Computed properties of PtPdAgMg (Pmmm)

PtPdAgMg was modelled from PtPdAgIn (Pmmm) by replacing In by Mg.

Method
Our DFT code relaxed the cell in r2SCAN, with our DFT code's soft PAW datasets, plane waves to 500 eV, Gaussian smearing of 0.1 eV. A copy was also relaxed with the hybrid HSE06 (our DFT code).

Computing times, on virtual CPUs of a shared AMD EPYC server
Method | k-points | One run
r2SCAN (our DFT code) | 10×10×9 | 51 s on 1 CPU
SCAN (VASP) | 10×10×9 | not given
HSE06 (our DFT code) | 8×8×7 | 38 s on 4 CPUs
HSEsol (our DFT code) | 8×8×7 | 71 s on 2 CPUs
One run is the wall time to compute the 4-atom cell from scratch, at fixed geometry with those k-points, plus any analysis of its bands, orbitals and charges, which differs between methods.

The plasma energy is the unscreened one, from the bands' slopes on the Fermi surface, which was sampled on a fine grid of its own, and not on the k-mesh. It is not the plasmon's energy, which is shifted by transitions between bands. Among metals that have been measured, Drude fits to optical data mostly come within 10% of such values for simple and noble metals. They are up to about 40% lower for transition metals and their compounds, and lower still for strongly correlated ones. The mean over directions is a root mean square. Spin-orbit coupling can matter with Pt: in tests on metals with 5d elements, it lowered the plasma energy by 5% typically and 17% at most. The resistivity is only the part that phonons cause in a perfect, ordered crystal, by the Boltzmann equation with harmonic phonons and no thermal expansion. In tests, half of 74 compounds measured 1.1 to 2 times r2SCAN's value, or 1.2 to 2.1 times PBEsol's, in part from their defects. A quarter measured more, carbides often several times as much, and a few about a third less than was computed. Spin-orbit coupling is left out, and can matter with Pt: in tests with Ta, W, Re, Ir and Pt, leaving it out put the resistivity 4 to 36% low. The mean over directions is the inverse of the mean conductivity, and is near a polycrystal's value. HSE06 tends to make a metal's bands too wide and its moments too large, so a GGA is often nearer to measurement.

Structure
The crystal is orthorhombic (Pmmm). Its primitive cell in extended XYZ format, in Å:
4
Lattice="3.8521 0 0 0 4.0164 0 0 0 4.0753" pbc="T T T"
Pd 0 0 0
Ag 1.926 2.008 0
Mg 1.926 0 2.038
Pt 0 2.008 2.038

Properties
Property | Method and value
Formation energy (eV/atom) | r2SCAN gives −0.464, HSE06 gives −0.543
Volume per atom (Å³) | r2SCAN gives 15.76, HSE06 gives 15.88
Resistivity from phonons at 300 K (mean over directions), in μΩ cm | r2SCAN gives 4.49
Drude plasma energy (mean over directions), in eV | r2SCAN gives 6.55

It has no band gap in r2SCAN. It has none in HSE06 or HSEsol either. VdW-DF2 in the program VASP disagrees on the volume per atom, giving 17.71 Å³.

Stability
At 0 K, r2SCAN finds no imaginary vibration in a supercell of 144 atoms.